Relaxed structures from a DFT study of As on F's site in CaF2 (Fm-3m)

They can include metastable forms and reference structures, such as a clean host or a free molecule. Learned potentials proposed many of the starting structures, and made any amorphous part.

A periodic cell (AsCa20F39, charge +6), relaxed in DD-RSH-CAM:
60
Lattice="-2.7192 5.4383 8.1575 8.1575 5.4383 2.7192 -8.1575 5.4383 -2.7192" pbc="T T T"
F -6.799 5.12 -1.363
As -6.799 6.802 -1.364
F -4.141 4.106 -1.342
F -5.106 6.805 -1.337
Ca -2.657 2.756 -0.159
Ca -0.185 5.591 -0.051
Ca -2.782 8.194 0.152
F -6.825 6.798 0.329
Ca -5.08 5.053 0.373
F -0.334 1.367 1.329
F 3.924 4.108 1.342
F -4.178 6.769 1.347
F -1.298 9.545 1.335
F 1.359 3.046 1.356
F -1.206 4.11 1.373
F 1.359 6.801 1.356
F -4.076 9.55 1.383
F -3.78 3.902 1.515
F -1.435 6.839 1.508
Ca -5.37 8.258 2.737
Ca 2.903 5.591 2.764
Ca -2.74 10.781 2.784
Ca -2.734 5.528 2.882
Ca -0.049 8.009 2.901
Ca -0.377 3.111 3.075
F 1.373 9.494 3.92
F 1.338 4.057 4.014
F 4.448 6.763 3.996
F -1.351 12.27 3.977
F -4.078 6.885 4.075
F -6.772 9.49 4.073
F -4.079 9.52 4.076
F -1.386 9.49 4.078
F -4.079 12.154 4.075
F 1.512 6.763 4.151
F -9.532 9.493 4.231
F -1.519 4.261 4.376
F -1.28 6.838 4.445
Ca 2.886 8.073 5.45
Ca -2.787 8.259 5.414
Ca -5.417 10.781 5.367
Ca -0.155 10.845 5.373
Ca -2.886 13.512 5.42
Ca 0.155 5.407 5.497
F 1.28 12.276 6.425
F 1.519 9.699 6.494
F -1.512 12.201 6.72
F -3.981 6.769 6.803
F -4.081 9.55 6.769
F 4.079 9.52 6.794
F 1.351 6.832 6.894
F -1.338 9.495 6.856
F -4.448 12.202 6.874
F -1.334 6.798 7.821
Ca 0.377 8.549 7.795
Ca 2.733 10.967 7.987
Ca 0.049 13.447 7.969
F 3.779 9.341 9.354
F 1.434 12.277 9.362
Ca 5.079 10.491 10.496

A periodic cell (AsCa20F39, charge +5, net moment 1 μB), relaxed in DD-RSH-CAM:
60
Lattice="-2.7192 5.4383 8.1575 8.1575 5.4383 2.7192 -8.1575 5.4383 -2.7192" pbc="T T T"
F -5.081 6.762 -1.342
As -5.62 7.945 -0.156
Ca -2.587 2.719 -0.094
Ca -5.379 4.832 0.03
Ca -2.484 8.325 0.171
F -6.799 6.746 0.366
F -4.437 6.947 1.012
F -1.288 4.182 1.333
F 1.356 9.426 1.343
F 1.351 2.986 1.37
F -3.922 4.094 1.424
F 1.336 6.594 1.418
F -1.463 6.86 1.448
F -4.076 9.562 1.375
F -1.277 9.577 1.45
F 3.657 3.696 1.563
Ca -0.532 2.763 2.76
Ca -2.622 5.442 2.831
Ca 2.868 5.766 2.829
Ca -0.014 8.108 2.823
Ca -2.65 10.888 2.785
Ca -5.324 8.327 2.959
F 1.523 3.684 3.687
F -4.011 6.868 3.935
F 6.906 6.788 4.01
F -6.801 9.581 3.981
F 4.226 6.907 4.095
F -9.576 9.521 4.102
F -1.32 9.516 4.142
F -3.995 9.57 4.119
F -4.003 12.245 4.117
F -1.333 4.143 4.19
F 1.423 6.708 4.196
F -1.326 6.816 4.191
F 1.375 9.459 4.19
F -1.336 12.228 4.164
Ca -5.345 10.836 5.375
Ca -2.691 8.204 5.456
Ca 2.863 8.159 5.529
Ca -0.099 10.864 5.503
Ca -2.797 13.627 5.511
Ca -0.076 5.501 5.559
F 1.359 12.317 6.535
F -4.033 6.827 6.705
F -6.726 9.461 6.707
F -4.05 9.569 6.779
F 1.453 9.645 6.823
F 4.152 9.56 6.828
F -1.464 12.273 6.819
F -1.369 6.799 6.933
F 1.459 6.812 6.871
F -1.396 9.613 6.883
F -4.359 12.308 6.852
Ca 0.07 8.245 7.668
Ca 2.838 11.021 8.005
Ca -2.866 11.02 8.089
Ca -0.033 13.555 8.061
F 1.397 12.159 9.415
F 3.907 9.593 9.525
Ca 5.362 10.812 10.788

A periodic cell (AsCa20F39, charge +4), relaxed in DD-RSH-CAM:
60
Lattice="-2.7192 5.4383 8.1575 8.1575 5.4383 2.7192 -8.1575 5.4383 -2.7192" pbc="T T T"
F -4.128 6.855 -1.351
F -5.95 8.053 -0.504
As -5.525 6.365 -0.28
Ca -2.364 2.712 0.024
Ca -2.674 8.325 -0.031
Ca -0.074 10.695 0.023
F -4.386 6.881 1.016
F -6.87 6.777 1.222
F 1.163 9.034 1.235
F -3.906 4.044 1.318
F -1.063 4.111 1.32
F 1.471 6.325 1.253
F -1.543 6.848 1.4
F 4.09 7.049 1.425
F -4.076 9.535 1.36
F -1.45 9.563 1.405
Ca -2.749 5.428 2.743
Ca -5.479 8.278 2.698
Ca 2.77 8.582 2.67
Ca -2.772 10.968 2.736
Ca 2.831 5.412 2.766
Ca -0.305 8.168 2.805
Ca -0.184 2.774 2.876
F -4.091 6.903 3.9
F 1.462 6.944 3.88
F -6.824 9.587 3.923
F -1.435 4.15 4.05
F 1.296 4.172 3.958
F 4.077 6.937 4.009
F -4.162 9.607 4.026
F -9.54 9.692 3.972
F 6.957 6.796 4.114
F 1.298 9.439 4.077
F -1.458 9.601 4.115
F -4.172 12.291 4.074
F -1.444 12.3 4.088
F -1.396 6.868 4.322
Ca 0.048 5.443 5.309
Ca -2.872 8.32 5.336
Ca -5.503 10.881 5.365
Ca -0.042 10.895 5.385
Ca -2.812 13.664 5.412
Ca 2.697 8.227 5.617
F -6.947 9.6 6.589
F 1.187 6.892 6.726
F -4.162 9.604 6.737
F -1.442 12.283 6.698
F 1.346 12.303 6.68
F -3.858 6.832 6.759
F 4.033 9.608 6.797
F 1.359 9.653 6.757
F -4.212 12.344 6.768
F -1.452 9.412 6.924
Ca -0.036 13.632 7.825
Ca 0.133 8.359 8.032
Ca -2.851 11.046 8.017
Ca 2.735 11.027 8.104
F -1.075 6.549 8.684
F 1.341 9.654 9.437
F 4.018 9.587 9.491

A periodic cell (AsCa20F39, charge +1, net moment 1 μB), relaxed in DD-RSH-CAM:
60
Lattice="-2.7192 5.4383 8.1575 8.1575 5.4383 2.7192 -8.1575 5.4383 -2.7192" pbc="T T T"
As -5.772 7.326 -0.313
Ca -2.607 2.601 -0.03
Ca -2.738 8.2 0.013
Ca -5.275 4.745 0.107
F 1.242 4.145 1.219
F 1.345 6.806 1.341
F -6.997 7.026 1.344
F -1.338 9.538 1.341
F 1.389 9.466 1.346
F -1.431 4.16 1.359
F -4.098 6.461 1.392
F -1.405 6.844 1.387
F -4.028 9.475 1.415
F -3.954 3.775 1.475
Ca 2.702 5.381 2.687
Ca -0.036 8.122 2.722
Ca -5.442 8.215 2.721
Ca -2.706 10.856 2.717
Ca -0.255 2.942 2.776
Ca -2.747 5.456 2.788
F 4.147 6.674 4.034
F -1.36 9.537 4.038
F -1.455 12.311 4.045
F 1.247 4.19 4.081
F -4.09 6.849 4.069
F -1.357 6.821 4.145
F 1.391 6.818 4.063
F 6.982 6.836 4.062
F -9.523 9.526 4.084
F -6.799 9.542 4.072
F -4.086 9.53 4.092
F 1.332 9.461 4.119
F -4.1 12.207 4.089
F -1.458 4.157 4.155
Ca -2.732 8.184 5.429
Ca -5.425 10.858 5.416
Ca -0.051 10.944 5.361
Ca -0.01 5.481 5.486
Ca 2.746 8.056 5.485
Ca -2.788 13.602 5.465
F -1.361 9.598 6.68
F 1.38 9.599 6.69
F 1.345 12.261 6.733
F -6.843 12.374 6.661
F -4.041 6.75 6.768
F 1.342 6.839 6.775
F -6.682 9.415 6.756
F -4.052 9.5 6.801
F 4.042 9.514 6.829
F -4.156 12.241 6.812
F -1.401 12.26 6.766
F -1.359 6.855 6.951
Ca 0.036 8.384 7.913
Ca -2.777 10.929 8.133
Ca 2.723 10.912 8.116
Ca -0.002 13.546 8.093
Ca -2.723 16.244 8.125
F 1.369 9.588 9.406
F 4.064 9.509 9.537
F 1.361 12.238 9.488

A periodic cell (AsCa20F39, charge -1, net moment 1 μB), relaxed in DD-RSH-CAM:
60
Lattice="-2.7192 5.4383 8.1575 8.1575 5.4383 2.7192 -8.1575 5.4383 -2.7192" pbc="T T T"
As -6.577 6.945 -1.005
F -3.478 6.266 -0.929
Ca -2.635 2.615 -0.026
Ca -2.731 8.107 -0.005
Ca -5.058 5.069 0.053
F 1.522 4.342 1.098
F -1.389 6.821 1.34
F -4.116 9.436 1.311
F -1.365 9.498 1.322
F -1.323 4.153 1.399
F 4.134 6.657 1.417
F 1.357 6.863 1.378
F 1.446 9.436 1.355
F -3.884 3.876 1.472
F -4.218 6.659 1.555
F -7.529 7.528 2.097
Ca 2.711 5.418 2.655
Ca -5.519 8.17 2.698
Ca 0.036 8.216 2.692
Ca -2.786 10.839 2.67
Ca -2.723 5.503 2.761
Ca -0.327 2.862 2.957
F 1.269 4.335 3.96
F -1.341 6.868 3.988
F -4.078 9.484 4.039
F -1.328 9.557 3.998
F 3.969 6.713 4.081
F 6.589 6.746 4.072
F -4.032 6.793 4.135
F 1.316 6.946 4.137
F -9.503 9.544 4.107
F -6.776 9.585 4.051
F 1.466 9.622 4.093
F -4.159 12.204 4.065
F -1.625 12.231 4.055
F -1.503 4.242 4.221
Ca -2.707 8.175 5.37
Ca -5.369 10.825 5.427
Ca -0.026 10.966 5.358
Ca 0.019 5.515 5.461
Ca 2.737 8.13 5.464
Ca -2.726 13.621 5.485
F -1.345 6.88 6.609
F -1.391 9.617 6.612
F -6.685 9.239 6.724
F 1.389 9.615 6.675
F -3.895 12.266 6.746
F -4.029 6.772 6.784
F -4.032 9.486 6.797
F 4.058 9.494 6.822
F -1.299 12.252 6.808
F 1.379 6.856 6.887
F 1.488 12.227 6.965
Ca -0.014 8.375 7.878
Ca -2.718 10.925 8.137
Ca 0.024 13.559 8.107
Ca 2.763 10.852 8.168
F 1.454 9.364 9.402
F 4.09 9.503 9.53
Ca 5.419 10.858 10.851

A periodic cell (AsCa20F39, charge -2), relaxed in DD-RSH-CAM:
60
Lattice="-2.7192 5.4383 8.1575 8.1575 5.4383 2.7192 -8.1575 5.4383 -2.7192" pbc="T T T"
Ca -8.054 5.508 -2.58
As -6.349 7.224 -0.702
F -3.229 5.909 -0.609
Ca -2.661 2.617 -0.032
Ca -5.154 4.996 -0.01
Ca -2.839 8.022 0.008
F 1.8 4.718 0.687
F -1.354 6.838 1.331
F 1.433 9.419 1.323
F -4.133 9.491 1.273
F -1.387 9.514 1.328
F -1.29 4.157 1.382
F -3.911 3.887 1.48
F 1.362 6.937 1.468
F -4.14 6.767 1.676
F -7.89 7.773 2.324
Ca -5.695 8.22 2.448
Ca 2.717 5.35 2.564
Ca -2.71 5.502 2.732
Ca 0.02 8.225 2.706
Ca -2.828 10.798 2.651
Ca -0.423 2.794 2.958
F 1.223 4.43 3.95
F 3.981 6.734 3.979
F -1.319 6.873 4.005
F -4.112 9.371 4.002
F -6.762 9.597 4.025
F -1.356 9.559 3.95
F -4.246 12.053 3.954
F 6.627 6.802 4.138
F -9.447 9.568 4.142
F 1.427 9.599 4.089
F -1.719 12.175 4.079
F -1.528 4.275 4.207
F 1.281 6.981 4.222
F -3.909 6.606 4.263
Ca -0.043 10.986 5.337
Ca -2.724 8.132 5.36
Ca -5.395 10.781 5.438
Ca 0.001 5.521 5.483
Ca 2.723 8.101 5.48
Ca -2.66 13.683 5.543
F -1.408 9.575 6.479
F 1.391 9.605 6.644
F -3.967 12.314 6.636
F -1.362 6.863 6.704
F -6.724 9.17 6.663
F 4.061 9.364 6.841
F -4.031 9.468 6.766
F -1.369 12.227 6.847
F 1.557 12.188 6.824
F -4.018 6.797 6.88
F 1.357 6.843 6.971
Ca -0.033 8.4 7.888
Ca 0.047 13.495 8.045
Ca -2.795 10.946 8.081
Ca 2.823 10.813 8.169
F 1.595 9.331 9.349
F 1.428 12.065 9.488
F 4.204 9.562 9.567

A periodic cell (AsCa20F39, charge +3, net moment 1 μB), relaxed in HSE06:
60
Lattice="-2.7192 5.4383 8.1575 8.1575 5.4383 2.7192 -8.1575 5.4383 -2.7192" pbc="T T T"
Ca -2.455 2.708 -0.063
As -5.473 6.289 -0.111
Ca -2.626 8.241 -0.049
Ca -0.079 10.748 0.019
F 1.284 1.454 0.742
F -4.23 6.749 1.174
F -1.327 4.107 1.309
F 1.363 4.139 1.323
F -6.801 6.722 1.301
F 1.275 9.418 1.291
F -4.076 9.47 1.335
F -4.038 3.981 1.402
F -1.475 6.791 1.415
F 1.435 6.897 1.389
F 4.091 6.885 1.382
F -1.423 9.517 1.364
Ca -0.063 2.763 2.636
Ca 2.751 5.32 2.688
Ca -2.746 5.359 2.729
Ca -5.449 8.238 2.74
Ca 2.717 8.513 2.689
Ca -2.779 10.952 2.682
Ca -0.266 8.137 2.758
F -4.073 6.849 3.933
F 1.368 4.003 4.005
F -1.344 4.092 4.003
F 1.419 6.82 3.981
F 4.003 6.881 3.987
F -6.793 9.579 3.992
F -4.142 9.584 4.033
F -1.46 9.577 4.024
F -9.508 9.704 3.979
F -1.36 12.28 4.033
F 6.8 6.774 4.056
F 1.259 9.364 4.119
F -4.145 12.254 4.09
F -1.373 6.823 4.305
Ca 0.095 5.392 5.289
Ca -2.822 8.285 5.312
Ca -0.054 10.845 5.386
Ca -5.449 10.866 5.429
Ca -2.723 13.614 5.4
Ca 2.666 8.174 5.661
F -3.863 6.814 6.726
F -6.756 9.425 6.699
F -1.367 9.388 6.723
F -1.377 12.236 6.747
F 1.354 12.288 6.715
F 1.132 6.858 6.791
F 4.068 9.544 6.829
F -4.049 9.578 6.755
F 1.37 9.632 6.809
F -6.764 12.25 6.795
F -4.089 12.273 6.801
Ca -0.023 13.641 7.872
Ca 0.046 8.37 8.134
Ca -2.717 10.936 8.14
Ca 2.752 10.969 8.126
F 1.416 9.547 9.496
F 4.079 9.537 9.482

A periodic cell (AsCa20F39), relaxed in HSE06:
60
Lattice="-2.7192 5.4383 8.1575 8.1575 5.4383 2.7192 -8.1575 5.4383 -2.7192" pbc="T T T"
As -5.66 7.055 -0.197
Ca -2.593 2.648 -0.006
Ca -5.454 4.452 -0.041
Ca -2.805 8.199 0.032
F 1.246 4.174 1.231
F 1.232 9.342 1.21
F -1.423 4.093 1.342
F -1.233 6.717 1.305
F 1.415 6.806 1.297
F -1.403 9.529 1.34
F -4.124 9.751 1.336
F -7.057 6.984 1.442
F -4.011 4.05 1.481
F -3.469 7.364 1.98
Ca -0.096 2.888 2.727
Ca 2.675 5.43 2.663
Ca -0.145 8.073 2.684
Ca -5.399 8.223 2.651
Ca -2.73 10.895 2.695
Ca -2.737 5.476 2.784
F 1.37 6.837 4.014
F -9.522 9.51 4.029
F -6.808 9.522 4.034
F -1.414 9.521 4.028
F -1.47 12.281 4.035
F -1.42 4.129 4.102
F 1.275 4.202 4.068
F 6.978 6.802 4.071
F 4.124 6.908 4.056
F 1.215 9.402 4.141
F -4.094 9.529 4.074
F -4.124 12.213 4.067
F -4.133 6.755 4.248
F -1.366 6.8 4.152
Ca -2.76 8.155 5.418
Ca -5.433 10.864 5.392
Ca -0.066 10.886 5.375
Ca -2.777 13.597 5.429
Ca -0.013 5.463 5.458
Ca 2.708 8.104 5.511
F -6.733 12.368 6.56
F 1.319 6.807 6.728
F -6.681 9.378 6.667
F -1.378 9.537 6.701
F -1.389 12.23 6.725
F 1.351 12.208 6.741
F -4.059 6.756 6.842
F -4.065 9.5 6.78
F 1.347 9.548 6.755
F 4.038 9.49 6.828
F -4.118 12.236 6.771
F -1.384 6.814 6.95
Ca 0.015 13.502 8.002
Ca -0.019 8.302 8.071
Ca -2.748 10.903 8.082
Ca -2.742 16.238 8.121
Ca 2.695 10.878 8.158
F 4.058 9.504 9.527
F 1.345 9.595 9.456
F 1.369 12.255 9.508

A periodic cell (AsCa20F39, charge +3, net moment 1 μB), relaxed in DD-RSH-CAM:
60
Lattice="-2.7192 5.4383 8.1575 8.1575 5.4383 2.7192 -8.1575 5.4383 -2.7192" pbc="T T T"
F -4.047 6.799 -1.308
Ca -2.458 2.705 -0.065
As -5.458 6.305 -0.087
Ca -2.613 8.258 -0.056
Ca -0.072 10.752 0.022
F 1.264 1.483 0.691
F -4.266 6.759 1.153
F -1.329 4.108 1.306
F 1.361 4.143 1.321
F -6.759 6.732 1.316
F 1.263 9.374 1.28
F -4.077 9.463 1.339
F -4.043 3.969 1.404
F -1.49 6.798 1.416
F 1.456 6.885 1.401
F 4.092 6.874 1.396
F -1.424 9.525 1.363
Ca -0.065 2.77 2.63
Ca -2.743 5.345 2.731
Ca 2.75 5.316 2.686
Ca 2.714 8.506 2.689
Ca -2.777 10.955 2.685
Ca -0.269 8.14 2.756
Ca -5.459 8.256 2.758
F -4.073 6.852 3.923
F 1.367 4.006 4.007
F -1.343 4.094 3.998
F 1.424 6.819 3.979
F 3.99 6.878 3.979
F -6.799 9.586 3.998
F -4.146 9.59 4.041
F -1.461 9.579 4.019
F -9.505 9.689 3.973
F -1.348 12.283 4.029
F 6.792 6.777 4.055
F 1.256 9.342 4.12
F -4.145 12.254 4.093
F -1.369 6.828 4.297
Ca 0.098 5.391 5.285
Ca -2.822 8.292 5.308
Ca -0.045 10.849 5.379
Ca -5.45 10.865 5.442
Ca -2.721 13.611 5.397
Ca 2.669 8.174 5.662
F -3.88 6.818 6.717
F -6.752 9.394 6.697
F -1.36 9.403 6.711
F -1.377 12.234 6.745
F 1.356 12.293 6.723
F 1.145 6.864 6.801
F 4.069 9.543 6.831
F -4.048 9.578 6.757
F 1.372 9.632 6.806
F -4.088 12.278 6.804
Ca -0.025 13.635 7.874
Ca 0.038 8.38 8.131
Ca -2.716 10.934 8.137
Ca 2.748 10.962 8.123
F 1.416 9.536 9.497
F 4.086 9.544 9.482

A periodic cell (AsCa20F39), relaxed in DD-RSH-CAM:
60
Lattice="-2.7192 5.4383 8.1575 8.1575 5.4383 2.7192 -8.1575 5.4383 -2.7192" pbc="T T T"
As -5.637 7.038 -0.204
Ca -2.593 2.646 0
Ca -5.458 4.406 -0.038
Ca -2.8 8.212 0.043
F 1.247 4.173 1.23
F 1.221 9.324 1.204
F -1.233 6.723 1.298
F 1.422 6.802 1.297
F -1.403 9.534 1.339
F -4.129 9.755 1.333
F -1.422 4.092 1.351
F -7.053 6.991 1.437
F -4.013 4.033 1.484
F -3.464 7.375 1.991
Ca -0.098 2.894 2.741
Ca 2.674 5.434 2.659
Ca -0.157 8.066 2.685
Ca -5.394 8.234 2.651
Ca -2.735 10.89 2.698
Ca -2.737 5.473 2.789
F 1.372 6.838 4.009
F -9.523 9.513 4.032
F -6.812 9.523 4.034
F -1.416 9.521 4.027
F -1.474 12.28 4.037
F -1.421 4.127 4.106
F 1.274 4.208 4.065
F -1.369 6.798 4.146
F 6.973 6.807 4.07
F 4.127 6.902 4.063
F 1.209 9.393 4.138
F -4.1 9.533 4.078
F -4.128 12.214 4.072
F -4.127 6.754 4.256
Ca -2.759 8.158 5.417
Ca -5.437 10.865 5.397
Ca -0.062 10.892 5.37
Ca -2.779 13.594 5.434
Ca -0.013 5.465 5.454
Ca 2.707 8.1 5.515
F -6.734 12.394 6.55
F 1.32 6.805 6.722
F -6.688 9.375 6.668
F -1.374 9.544 6.697
F 1.355 9.552 6.749
F -1.386 12.231 6.721
F 1.355 12.209 6.74
F -4.06 6.756 6.848
F -4.062 9.496 6.789
F 4.039 9.489 6.83
F -4.118 12.228 6.771
F -1.386 6.821 6.939
Ca 0.013 13.493 7.996
Ca -0.007 8.319 8.055
Ca -2.743 10.906 8.087
Ca -2.753 16.232 8.108
Ca 2.695 10.882 8.161
F 4.058 9.502 9.526
F 1.343 9.607 9.454
F 1.371 12.258 9.509

A periodic cell (AsCa20F39, charge +2), relaxed in DD-RSH-CAM:
60
Lattice="-2.7192 5.4383 8.1575 8.1575 5.4383 2.7192 -8.1575 5.4383 -2.7192" pbc="T T T"
As -5.627 6.377 -0.195
Ca -2.681 8.245 -0.063
Ca -2.441 2.677 0.01
Ca 0.008 5.477 0.002
F -4.428 7.05 1.012
F 1.268 9.457 1.217
F -1.06 1.376 1.312
F 1.353 4.112 1.331
F -1.4 9.542 1.323
F -1.307 4.111 1.387
F -6.831 6.764 1.366
F -1.556 6.806 1.398
F 1.338 6.921 1.416
F 3.979 6.862 1.404
F -4.062 9.578 1.386
F -3.964 3.963 1.486
Ca 2.736 5.389 2.721
Ca -0.254 8.12 2.719
Ca 2.733 8.853 2.714
Ca -2.714 10.909 2.715
Ca -0.017 2.842 2.787
Ca -2.712 5.358 2.786
Ca -5.437 8.274 2.774
F -4.065 6.815 3.93
F 1.49 6.866 4.028
F 4.152 6.888 4.021
F -9.51 9.507 3.992
F -1.437 9.528 4.047
F -1.351 12.267 4.038
F -1.353 4.108 4.091
F 1.36 4.111 4.098
F -4.085 9.523 4.11
F -6.804 9.562 4.053
F -4.062 12.205 4.103
F -1.355 6.788 4.171
F 1.207 9.34 4.169
Ca -2.713 8.179 5.442
Ca -0.031 10.834 5.405
Ca -2.713 13.572 5.422
Ca 0.025 5.487 5.469
Ca -5.394 10.834 5.469
Ca 2.735 8.12 5.663
F -4.068 6.771 6.715
F -6.636 9.337 6.687
F 1.374 12.255 6.741
F 1.355 6.819 6.841
F -3.986 9.523 6.83
F -1.333 9.519 6.769
F 1.376 9.562 6.819
F -6.77 12.201 6.767
F -1.365 12.205 6.764
F -4.076 12.256 6.824
F 4.079 9.517 6.859
F -1.352 6.803 7.018
Ca -0.002 13.559 7.923
Ca 0.027 8.284 8.117
Ca 2.706 10.924 8.119
F 1.379 9.543 9.506
F 4.069 9.515 9.474
Ca 5.399 10.763 10.754

A periodic cell (AsCa20F39, charge +3, atomic moments summing to 0.6 μB), relaxed in r2SCAN:
60
Lattice="-2.7192 5.4383 8.1575 8.1575 5.4383 2.7192 -8.1575 5.4383 -2.7192" pbc="T T T"
F -4.126 6.792 -1.337
Ca -2.585 2.807 -0.07
Ca -2.659 8.264 -0.066
Ca -0.02 5.499 -0.004
As -5.558 6.321 -0.012
F 1.266 9.407 1.228
F 0.834 1.429 1.303
F -4.236 6.734 1.279
F -1.511 6.828 1.341
F -1.423 9.765 1.315
F -4.08 3.973 1.42
F -1.351 4.002 1.367
F 1.351 4.135 1.371
F -6.835 6.809 1.43
F 1.348 6.884 1.421
F 3.963 6.895 1.403
F -4.086 9.423 1.39
Ca 2.756 5.322 2.728
Ca -0.303 8.21 2.672
Ca 2.646 8.525 2.702
Ca 0.003 2.917 2.822
Ca -2.758 5.397 2.751
Ca -5.458 8.224 2.845
Ca -2.864 10.833 2.787
F -1.381 12.266 3.825
F -9.492 9.498 3.947
F 4.243 6.831 3.997
F 1.538 6.888 4.034
F -1.384 4.145 4.08
F 1.385 4.117 4.128
F -4.086 6.81 4.075
F -1.37 6.811 4.067
F 1.205 9.418 4.109
F -4.133 9.513 4.139
F -1.486 9.53 4.078
F -6.822 9.571 4.066
F -4.122 12.222 4.093
Ca -10.803 10.765 5.265
Ca 0.022 5.521 5.419
Ca -0.083 10.823 5.417
Ca -2.741 13.589 5.373
Ca -2.74 8.141 5.471
Ca -5.458 10.87 5.459
Ca 2.669 8.191 5.693
F -6.775 9.442 6.743
F -1.412 12.216 6.698
F -1.353 6.803 6.786
F -1.411 9.537 6.803
F -4.057 9.564 6.801
F 1.293 9.568 6.837
F 4.044 9.55 6.834
F 1.343 12.219 6.754
F -4.125 12.271 6.795
F -4.096 6.777 6.932
F 1.313 6.83 6.875
Ca -0.031 13.569 7.894
Ca -0.094 8.236 8.108
Ca 2.683 10.918 8.166
F 1.358 9.514 9.505
F 4.08 9.519 9.455
